Relaxed structures: CoSi2

One point defect at a time was put into CoSi2: Si vacancy; Co-on-Si antisite; Co interstitial. The perfect cell has 24 atoms. Its lattice was held, and the atoms relaxed.

A neutral Co-on-Si antisite in CoSi2 (Fm-3m), 24-atom cell, spin-polarized, relaxed in PBEsol (VASP):
{"group": "F-43m", "cell": {"a": 10.626}, "sites": [["Co", "4a", 0, 0, 0], ["Co", "16e", 0.1241, 0.1241, 0.1241], ["Co", "16e", 0.1254, 0.1254, 0.6254], ["Si", "4b", 0, 0, 0.5], ["Si", "4c", 0.25, 0.25, 0.25], ["Si", "4d", 0.25, 0.25, 0.75], ["Si", "24f", 0, 0, 0.2488], ["Si", "24g", 0.0013, 0.25, 0.25]]}

A neutral Co interstitial in CoSi2 (Fm-3m), 24-atom cell, relaxed in PBEsol (VASP):
{"group": "Fm-3m", "cell": {"a": 10.626}, "sites": [["Co", "4b", 0, 0, 0.5], ["Co", "8c", 0.25, 0.25, 0.25], ["Co", "24e", 0, 0, 0.2542], ["Si", "32f", 0.1245, 0.1245, 0.1245], ["Si", "32f", 0.13, 0.13, 0.37]]}
